Relaxed structures: TaAl3

In TaAl3, a fraction x of the Ta atoms was replaced by W. Every composition used one cell of 16 atoms with 4 of these sites, and the atoms and the lattice relaxed.

Ta3WAl12 (Immm), relaxed in PBEsol (VASP):
{"group": "Immm", "cell": {"a": 5.402, "b": 8.441, "c": 10.808}, "sites": [["Al", "2b", 0, 0.5, 0.5], ["Al", "2d", 0, 0.5, 0], ["Al", "4i", 0, 0, 0.248], ["Al", "16o", 0.2498, 0.2493, 0.1249], ["Ta", "2c", 0, 0, 0.5], ["Ta", "4j", 0, 0.5, 0.25], ["W", "2a", 0, 0, 0]]}

TaWAl6 (Cmmm), relaxed in r2SCAN (VASP):
{"group": "Cmmm", "cell": {"a": 5.394, "b": 8.367, "c": 5.399}, "sites": [["Al", "2b", 0, 0.5, 0], ["Al", "2d", 0, 0, 0.5], ["Al", "8m", 0.25, 0.25, 0.2494], ["Ta", "2c", 0, 0.5, 0.5], ["W", "2a", 0, 0, 0]]}

TaW3Al12 (Immm), relaxed in PBEsol (VASP):
{"group": "Immm", "cell": {"a": 5.393, "b": 8.285, "c": 10.799}, "sites": [["Al", "2b", 0, 0.5, 0.5], ["Al", "2d", 0, 0.5, 0], ["Al", "4i", 0, 0, 0.2531], ["Al", "16o", 0.2498, 0.253, 0.1252], ["Ta", "2a", 0, 0, 0], ["W", "2c", 0, 0, 0.5], ["W", "4j", 0, 0.5, 0.2565]]}

WAl3 (I4/mmm), relaxed in r2SCAN (VASP):
{"group": "I4/mmm", "cell": {"a": 3.807, "c": 8.221}, "sites": [["Al", "2b", 0, 0, 0.5], ["Al", "4d", 0, 0.5, 0.25], ["W", "2a", 0, 0, 0]]}
